Relaxed structures: Ir2Co3Ni

A uniaxial stress strained Ir2Co3Ni along [001]. Positive strain is tensile. Indices refer to the conventional cell of the ordered crystal (C2/m). The atoms and the rest of the lattice relaxed, so that the only stress is the imposed one.

Ir2Co3Ni (C2/m), -1.2% uniaxial strain along [001], spin-polarized, relaxed in PBEsol (VASP):
{"group": "C2/m", "cell": {"a": 11.037, "b": 2.591, "c": 5.041, "beta": 102.44}, "sites": [["Co", "2c", 0, 0, 0.5], ["Co", "4i", 0.1653, 0.5, 0.3372], ["Ir", "4i", 0.1638, 0.5, 0.8261], ["Ni", "2a", 0, 0, 0]]}

Ir2Co3Ni (C2/m), +1.2% uniaxial strain along [001], spin-polarized, relaxed in PBEsol (VASP):
{"group": "C2/m", "cell": {"a": 10.916, "b": 2.591, "c": 5.164, "beta": 102.84}, "sites": [["Co", "2c", 0, 0, 0.5], ["Co", "4i", 0.1651, 0.5, 0.3389], ["Ir", "4i", 0.164, 0.5, 0.8254], ["Ni", "2a", 0, 0, 0]]}

Ir2Co3Ni (C2/m), +2.4% uniaxial strain along [001], spin-polarized, relaxed in PBEsol (VASP):
{"group": "C2/m", "cell": {"a": 10.85, "b": 2.592, "c": 5.225, "beta": 103.05}, "sites": [["Co", "2c", 0, 0, 0.5], ["Co", "4i", 0.165, 0.5, 0.3399], ["Ir", "4i", 0.1642, 0.5, 0.8249], ["Ni", "2a", 0, 0, 0]]}

Ir2Co3Ni (C2/m), +2.4% uniaxial strain along [001], other dimensions held, spin-polarized, relaxed in PBEsol (VASP):
{"group": "C2/m", "cell": {"a": 10.99, "b": 2.591, "c": 5.225, "beta": 102.93}, "sites": [["Co", "2c", 0, 0, 0.5], ["Co", "4i", 0.1654, 0.5, 0.3398], ["Ir", "4i", 0.1642, 0.5, 0.8253], ["Ni", "2a", 0, 0, 0]]}
